Relaxed structures: PtPd3Ni2Si3

Films of PtPd3Ni2Si3 with (010) faces were cut to different thicknesses. Each has the bulk's composition, and bare surfaces. Indices refer to the conventional cell of the ordered crystal (Amm2). On the hexagonal axes of the simpler crystal in which Ni and Pt aren't told apart, (010) is of the type {10-10}. The in-plane lattice was held at the bulk's, and all atoms relaxed.

The (010) surface of PtPd3Ni2Si3 (Amm2), 15.9 Å film, relaxed in PBEsol (VASP):
27
Lattice="6.2763 0 0 0 3.5208 0 0 0 27.9768" pbc="T T F"
Pd 1.521 1.76 6.662
Si 6.178 0 6.925
Ni 3.956 0 7.388
Si 3.191 1.76 8.627
Pd 5.582 1.76 8.667
Pt 1.556 0 8.763
Ni 3.994 0 10.046
Si 6.262 0 10.511
Pd 2.04 1.76 10.911
Pd 5.155 1.76 11.784
Si 3.143 0 12.19
Ni 0.856 0 12.638
Pt 4.699 0 13.988
Si 0.099 1.76 13.988
Pd 2.482 1.76 13.988
Ni 0.856 0 15.339
Si 3.143 0 15.787
Pd 5.155 1.76 16.193
Pd 2.04 1.76 17.065
Si 6.262 0 17.465
Ni 3.994 0 17.93
Pt 1.556 0 19.213
Si 3.191 1.76 19.349
Pd 5.582 1.76 19.31
Ni 3.956 0 20.588
Si 6.178 0 21.052
Pd 1.521 1.76 21.315
